Crystal record: Nb2Au12ZnNi (I4/mmm)

Nb2Au12ZnNi was built from VAu6Cu (P4/mmm) by replacing Cu by Ni, then replacing V by Nb, then replacing 50% of the Ni by Zn in an ordered pattern.

The geometry is from r2SCAN (VASP, 450 eV cutoff) under symmetry constraints. Values from PBEsol (VASP) and the machine-learned potential PET-OMat-S follow a separate relaxation.

Computing times, on virtual CPUs of a shared Intel Xeon server
Method | k-points | One run
r2SCAN (VASP) | 5×5×5 | 2.4 min on 12 CPUs
PBEsol (VASP) | 5×5×5 | 3.3 min on 4 CPUs
MS-B86bl (VASP) | 5×5×5 | 5.1 min on 6 CPUs
PET-OMat-S | n/a | under 1 s on 1 CPU
One run is the wall time to compute the 16-atom cell from scratch, at fixed geometry with those k-points, plus any analysis of its bands, orbitals and charges, which differs between methods.

The properties listed below are for a state with no moment on Ni. The density of states is a broadened average over interpolated bands, and can be 20% or more from the value at the Fermi level itself.

data_Nb2Au12ZnNi
_symmetry_space_group_name_H-M 'I4/mmm'
_symmetry_Int_Tables_number 139
_cell_length_a 5.71
_cell_length_b 5.71
_cell_length_c 16.698
_cell_angle_alpha 90
_cell_angle_beta 90
_cell_angle_gamma 90
loop_
_atom_site_label
_atom_site_fract_x
_atom_site_fract_y
_atom_site_fract_z
Nb1 0 0 0.2498
Zn1 0 0 0.5
Ni1 0 0 0
Au1 0 0.5 0.25
Au2 0 0.5 0
Au3 0.2487 0.2487 0.123

At 0 K, PET-OMat-S finds no imaginary vibration in a supercell of 64 atoms. In r2SCAN it is unstable against its elements.

Property | r2SCAN | PBEsol | PET-OMat-S
Formation energy (eV/atom) | 0.081 | 0.055 | 0.049
Volume per atom (Å³) | 17.01 | 16.55 | 17.41
Bulk modulus (GPa) | n/a | n/a | 141
Density of states within 0.4 eV of E_F (states/eV per atom) | 0.91 | 0.97 | n/a

It has no band gap in r2SCAN, and the states at the Fermi level are mainly Au d and Nb d.